Trigonal KMgGaF6 from first principles

KMgGaF6 was derived from KHgGaF6 (P312) by replacing Hg by Mg.

Method
r2SCAN: meta-GGA DFT (our DFT code), gave the structure
HSE06: hybrid DFT (VASP), at the r2SCAN geometry
PBEsol: plane-wave DFT (our DFT code), relaxed for itself
PET-MAD-S 1.6: machine-learned potential, relaxed for itself

Computing times, on virtual CPUs of a shared AMD EPYC server
Method | k-points | One run
r2SCAN (our DFT code) | 5×5×4 | 23 s on 1 CPU
PBEsol (our DFT code) | 5×5×4 | 13 s on 1 CPU
r2SCAN+D3(BJ) (our DFT code) | 5×5×4 | 14 s on 1 CPU
OFR2 (VASP) | 5×5×4 | not given
B1WC (VASP) | 3×3×3 | not given
HSE06 (VASP) | 3×3×3 | not given
HSE06+BSE (VASP) | 5×5×5 | not given
PET-MAD-S 1.6 | n/a | under 1 s on 1 CPU
One run is the wall time to compute the 9-atom cell from scratch, at fixed geometry with those k-points, plus any analysis of its bands, orbitals and charges, which differs between methods. The time of a method with +BSE in its name includes its semilocal bands and screening, but not the run whose gap it borrows.

Properties
Property | r2SCAN | HSE06 | PBEsol | PET-MAD-S 1.6
Band gap (eV) | 7.44 | 8.85 | 6.44 | n/a
Formation energy (eV/atom) | −3.288 | n/a | −3.036 | −3.315
Volume per atom (Å³) | 14.81 | n/a | 14.95 | 14.81
Mean static permittivity | 4.5 | n/a | 4.9 | n/a
Bulk modulus (GPa) | n/a | n/a | 38 | 43
Harmonic-mean electron mass (m_e) | 0.606 | n/a | 0.616 | n/a
Mean electronic permittivity | 1.87 | n/a | 1.95 | n/a
Shear modulus (GPa) | n/a | n/a | 18 | 20
Debye temperature from elasticity (K) | n/a | n/a | 330 | 346
Highest TO phonon at Γ (cm⁻¹) | 527 | n/a | 507 | 522

In r2SCAN the gap is indirect; the valence edge is mainly F p. Excitons were added by the Bethe-Salpeter equation (HSE06+BSE, in VASP), on PBEsol bands moved rigidly to the gap of HSE06. In tests, such excitons' binding energies lay up to 35% above those of published calculations. The ions are held still. In a polar crystal their screening weakens the real binding, at times severalfold if it is well under 1 eV. The equation's k-mesh and limited bands can put its refractive index 5% off, or 10% near the absorption edge. HSE06's gap is often 1 to 3 eV too narrow in a wide-gap crystal, and about 1 eV in a thin film, which puts the excitons too low by as much, and an index up to 15% too high. In HSE06+BSE, the lowest direct exciton's binding energy is 2.53 eV, the lowest bright exciton's energy is 6.93 eV and the mean refractive index at 589 nm is 1.43. The binding energy counts from the smallest direct gap, and that exciton is dark or weak.

Stability
At 0 K, r2SCAN finds no imaginary vibration at the zone centre.

Structure
Trigonal, P312 (No. 149), with a = 5.200 Å, c = 5.694 Å
F 6l (0.6285, 0.0130, 0.314)
K 1a (0, 0, 0)
Ga 1f (2/3, 1/3, 1/2)
Mg 1d (1/3, 2/3, 1/2)

K has 6 F at 2.66 Å; Mg has 6 F at 1.99 Å; Ga has 6 F at 1.90 Å.